Hexagonal Zr3Nb3Ge2Si from first principles

This crystal was built from Ti3Nb3Ge2Si (P-62m) by replacing Ti by Zr.

The geometry is from r2SCAN (VASP, 500 eV cutoff) under symmetry constraints. Values from PBEsol (GPAW), the machine-learned potential SevenNet-0 and LDA (VASP) follow a separate relaxation.

Computing times, on virtual CPUs of a shared AMD EPYC server
Method | k-points | One run
r2SCAN (VASP) | 6×6×9 | not given
PBEsol (GPAW) | 6×6×9 | 2.7 min on 2 CPUs
LDA (VASP) | 6×6×9 | not given
SevenNet-0 | n/a | under 1 s on 1 CPU
One run is the wall time to compute the 9-atom cell from scratch, at fixed geometry with those k-points, plus any analysis of its bands, orbitals and charges, which differs between methods.

Optical values are for the mean permittivity over polarisations, from direct transitions, broadened by 0.1 eV or more, and lack excitons, local fields and phonons. They have a k-mesh of their own (8×8×12), which can leave them a few per cent off. Free electrons have Gaussian fillings of 0.2 eV here, and an assumed damping of 0.1 eV. In tests on known metals, the reflectance of orange or red light was typically 5 points off, but up to 30 in coloured ones such as copper and gold. In tests on known crystals, the index and extinction at 193 nm were typically 0.1 off, and at times 0.6. The density of states is a broadened average over interpolated bands, and can be 20% or more from the value at the Fermi level itself.

data_Zr3Nb3Ge2Si
_symmetry_space_group_name_H-M 'P-62m'
_symmetry_Int_Tables_number 189
_cell_length_a 7.231
_cell_length_b 7.231
_cell_length_c 3.674
_cell_angle_alpha 90
_cell_angle_beta 90
_cell_angle_gamma 120
loop_
_atom_site_label
_atom_site_fract_x
_atom_site_fract_y
_atom_site_fract_z
Si1 0 0 0.5
Zr1 0 0.7413 0
Ge1 0.3333 0.6667 0
Nb1 0 0.4125 0.5

Property | r2SCAN | PBEsol | SevenNet-0 | LDA
Formation energy (eV/atom) | −0.522 | −0.521 | −0.503 | −0.522
Volume per atom (Å³) | 18.48 | 17.99 | 18.46 | 17.79
Reflectance at 589 nm (%) | 59.9 | 58.3 | n/a | n/a
Refractive index at 589 nm | 3.57 | 3.39 | n/a | n/a
Extinction coefficient at 193 nm | 1.97 | 2.12 | n/a | n/a
Bulk modulus (GPa) | n/a | n/a | 150 | n/a
Density of states at E_F (states/eV per atom) | 0.61 | 0.71 | n/a | 0.70

It has no band gap in r2SCAN, and the states at the Fermi level are mainly Nb d and Zr d.

At 0 K, SevenNet-0 finds it unstable, with imaginary vibration in a supercell of 18 atoms (down to 36i cm⁻¹).